Relaxed structures: Ga5Al3P5As3

One point defect at a time was put into Ga5Al3P5As3: As-on-Al antisite (site 2 of 3); Ga-on-As antisite (site 1 of 3). The perfect cell has 32 atoms. Its lattice was held, and the atoms relaxed.

A neutral As-on-Al antisite (site 2 of 3) in Ga5Al3P5As3 (Pm), 32-atom cell, relaxed in r2SCAN:
32
Lattice="0 -7.8253 0 7.9377 0 -0.0244 -0.1745 3.9126 11.1284" pbc="T T T"
P 7.016 -3.905 0.627
P 7.016 -0.007 0.627
Ga 2.912 -3.904 0.697
Ga 2.912 -0.009 0.697
Ga 7 -5.869 1.986
Ga 6.926 -1.956 2.015
P 2.716 -5.869 2.069
P 2.77 -1.956 2.088
Al 4.8 -1.956 3.285
P 0.967 -5.869 3.409
As 4.847 -5.869 3.39
P 0.964 -1.956 3.388
Ga 0.888 -3.903 4.776
Ga 0.888 -0.01 4.776
As 4.903 -3.8 4.865
As 4.903 -0.113 4.865
As 2.879 -3.92 6.221
As 2.879 0.008 6.221
Ga 6.918 -3.907 6.255
Ga 6.918 -0.006 6.255
Al 2.925 -1.956 7.693
As 6.83 -1.956 7.728
Al 2.911 1.956 7.71
As 6.807 1.956 7.706
P 4.887 -1.956 9.039
P 4.876 1.956 9.047
Ga 0.909 -1.956 9.167
Ga 0.884 1.956 9.161
Al 4.841 -3.908 10.426
Al 4.841 -0.005 10.426
P 0.739 -3.907 10.526
P 0.739 -0.006 10.526

A neutral As-on-Al antisite (site 2 of 3) in Ga5Al3P5As3 (Pm), 32-atom cell, relaxed in PBEsol:
32
Lattice="0 -7.8049 0 7.9251 0 -0.0286 -0.1802 3.9025 11.0961" pbc="T T T"
P 7.005 -3.895 0.621
P 7.005 -0.008 0.621
Ga 2.908 -3.897 0.698
Ga 2.908 -0.006 0.698
Ga 6.987 -5.854 1.972
Ga 6.922 -1.951 1.999
P 2.727 -5.854 2.073
P 2.751 -1.951 2.073
Al 4.788 -1.951 3.245
P 0.963 -5.854 3.401
As 4.839 -5.854 3.373
P 0.954 -1.951 3.38
Ga 0.878 -3.894 4.758
As 4.89 -3.788 4.842
As 4.89 -0.115 4.842
Ga 0.878 -0.009 4.758
As 2.864 -3.912 6.2
Ga 6.903 -3.901 6.231
As 2.864 0.01 6.2
Ga 6.903 -0.001 6.231
Al 2.919 -1.951 7.672
As 6.818 -1.951 7.697
Al 2.899 1.951 7.696
As 6.801 1.951 7.687
P 4.878 -1.951 9.012
P 4.867 1.951 9.021
Ga 0.905 -1.951 9.139
Ga 0.883 1.951 9.15
Al 4.824 -3.898 10.398
Al 4.824 -0.004 10.398
P 0.737 -3.891 10.498
P 0.737 -0.012 10.498

A neutral Ga-on-As antisite (site 1 of 3) in Ga5Al3P5As3 (Pm), 32-atom cell, spin-polarized, relaxed in r2SCAN:
32
Lattice="0 -7.8253 0 7.9377 0 -0.0244 -0.1745 3.9126 11.1284" pbc="T T T"
P 7.055 -3.913 0.602
Ga 2.93 -3.913 0.683
Ga 2.916 0 0.695
P 7.029 0 0.683
Ga 6.918 -5.836 2.006
Ga 6.918 -1.989 2.006
P 2.792 -5.864 2.083
P 2.792 -1.962 2.083
P 0.98 -5.859 3.363
Al 4.812 -5.869 3.364
P 0.98 -1.966 3.363
Al 4.812 -1.956 3.364
Ga 0.917 0 4.716
Ga 0.896 -3.913 4.759
As 4.85 -3.913 4.84
As 4.781 0 4.804
As 2.883 -3.913 6.231
Ga 6.878 -3.913 6.214
Ga 6.848 0 6.174
Ga 2.854 0 6.251
As 6.83 -1.951 7.681
As 6.83 1.951 7.681
Al 2.928 -1.98 7.799
Al 2.928 1.98 7.799
P 4.935 -1.97 9.055
P 4.935 1.97 9.055
Ga 0.878 -1.982 9.187
Ga 0.878 1.982 9.187
Al 4.881 0 10.416
Al 4.884 -3.913 10.455
P 0.752 0 10.505
P 0.71 -3.913 10.561

A neutral Ga-on-As antisite (site 1 of 3) in Ga5Al3P5As3 (Pm), 32-atom cell, spin-polarized, relaxed in PBEsol:
32
Lattice="0 -7.8049 0 7.9251 0 -0.0286 -0.1802 3.9025 11.0961" pbc="T T T"
P 7.049 -3.902 0.597
Ga 2.921 -3.902 0.678
Ga 2.906 0 0.689
P 7.019 0 0.689
Ga 6.91 -5.818 1.997
Ga 6.91 -1.987 1.997
P 2.781 -5.849 2.069
P 2.781 -1.956 2.069
Al 4.804 -5.854 3.342
Al 4.804 -1.951 3.342
P 0.978 -5.846 3.356
P 0.978 -1.959 3.356
Ga 0.891 -3.902 4.741
Ga 0.913 0 4.706
As 4.84 -3.902 4.82
As 4.749 0 4.79
Ga 6.827 0 6.141
As 2.87 -3.902 6.209
Ga 6.866 -3.902 6.189
Ga 2.836 0 6.258
As 6.822 -1.943 7.651
As 6.822 1.943 7.651
Al 2.921 -1.982 7.774
Al 2.921 1.982 7.774
P 4.931 -1.967 9.028
P 4.931 1.967 9.028
Ga 0.878 -1.983 9.163
Ga 0.878 1.983 9.163
Al 4.869 -3.902 10.43
Al 4.865 0 10.386
P 0.699 -3.902 10.533
P 0.747 0 10.467
